Computed properties of Cd2Zn2SiGeS8 (C2/m)

This crystal was modelled from CdZnGeS4 (Imma; itself made from CdGa2O4 by substitution) by replacing 50% of the Ge by Si in an ordered pattern.

How was it computed?
PBE: plane-wave DFT, gave the structure
HSE03: hybrid DFT, at the PBE geometry
PET-MAD-S 1.6+D3(BJ): machine-learned potential, relaxed for itself

Computing times, on virtual CPUs of a shared Intel Xeon (Granite Rapids) server
Method | k-points | One run
PBE | 4×4×4 | 89 s on 1 CPU
r2SCAN | 4×4×4 | 65 s on 1 CPU
HSE03 | 3×3×3 | 5.9 min on 2 CPUs
PET-MAD-S 1.6+D3(BJ) | n/a | under 1 s on 1 CPU
One run is the wall time to compute the 14-atom cell from scratch, at fixed geometry with those k-points, plus any analysis of its bands, orbitals and charges, which differs between methods.

The formation energy's elemental references include the S8 molecule.

Where are the atoms?
The crystal is monoclinic (C2/m). Its primitive cell in fractional coordinates:
a, b, c = 7.411, 7.398, 7.411 Å; α, β, γ = 120.38°, 120.46°, 89.33°
S 0.2815 0.7639 0.5382
S 0.281 0.8044 0.0234
S 0.2742 0.2361 0.0176
S 0.2754 0.2436 0.4682
S 0.7258 0.7639 0.9824
S 0.7246 0.7564 0.5318
S 0.7185 0.2361 0.4618
S 0.719 0.1956 0.9766
Zn 0.5 0 0.5
Zn 0 0 0
Si 0.5 0 0
Ge 0.5 0.5 0.5
Cd 0.855 0.6074 0.2523
Cd 0.145 0.3926 0.7477

Zn has 6 S at 2.46 to 2.60 Å; Cd has 4 S at 2.48 to 2.58 Å; Si has 6 S at 2.31 to 2.41 Å.

What does the calculation predict?
Band gap (eV): PBE gives 0.12, HSE03 gives 0.72
Formation energy (eV/atom): PBE gives −0.447, PET-MAD-S 1.6+D3(BJ) gives −0.668
Volume per atom (Å³): PBE gives 20.38, PET-MAD-S 1.6+D3(BJ) gives 19.49
Bulk modulus (GPa): PBE gives 70, PET-MAD-S 1.6+D3(BJ) gives 84

What is known of its stability?
At 0 K, PBE finds no imaginary vibration at the zone centre.